Relaxed structures: Bi2FeAlO6

In Bi2FeAlO6, every Fe atom was replaced by Sc, Co or Ru. Each began in the structure of Bi2FeAlO6, and the atoms and the lattice relaxed within its symmetry.

Bi2FeAlO6 (P4/mmm), spin-polarized, unstable to distortion according to a learned potential, relaxed in PBE (VASP):
{"group": "P4/mmm", "cell": {"a": 5.403, "c": 3.775}, "sites": [["Al", "1d", 0.5, 0.5, 0.5], ["Bi", "2f", 0, 0.5, 0], ["Fe", "1b", 0, 0, 0.5], ["O", "1a", 0, 0, 0], ["O", "1c", 0.5, 0.5, 0], ["O", "4k", 0.251, 0.251, 0.5]]}

Bi2ScAlO6 (P4/mmm), unstable to distortion according to a learned potential, relaxed in PBE (VASP):
{"group": "P4/mmm", "cell": {"a": 5.525, "c": 3.983}, "sites": [["Al", "1b", 0, 0, 0.5], ["Bi", "2f", 0, 0.5, 0], ["O", "1a", 0, 0, 0], ["O", "1c", 0.5, 0.5, 0], ["O", "4k", 0.2377, 0.2377, 0.5], ["Sc", "1d", 0.5, 0.5, 0.5]]}

Bi2RuAlO6 (P4/mmm), spin-polarized, unstable to distortion according to a learned potential, relaxed in PBE (VASP):
{"group": "P4/mmm", "cell": {"a": 5.542, "c": 3.838}, "sites": [["Al", "1b", 0, 0, 0.5], ["Bi", "2f", 0, 0.5, 0], ["O", "1a", 0, 0, 0], ["O", "1c", 0.5, 0.5, 0], ["O", "4k", 0.2427, 0.2427, 0.5], ["Ru", "1d", 0.5, 0.5, 0.5]]}

Bi2ScAlO6 (P4/mmm), held on the lattice of Bi2FeAlO6, relaxed in PBE (VASP):
{"group": "P4/mmm", "cell": {"a": 5.403, "c": 3.775}, "sites": [["Al", "1d", 0.5, 0.5, 0.5], ["Bi", "2f", 0, 0.5, 0], ["O", "1a", 0, 0, 0], ["O", "1c", 0.5, 0.5, 0], ["O", "4k", 0.2622, 0.2622, 0.5], ["Sc", "1b", 0, 0, 0.5]]}
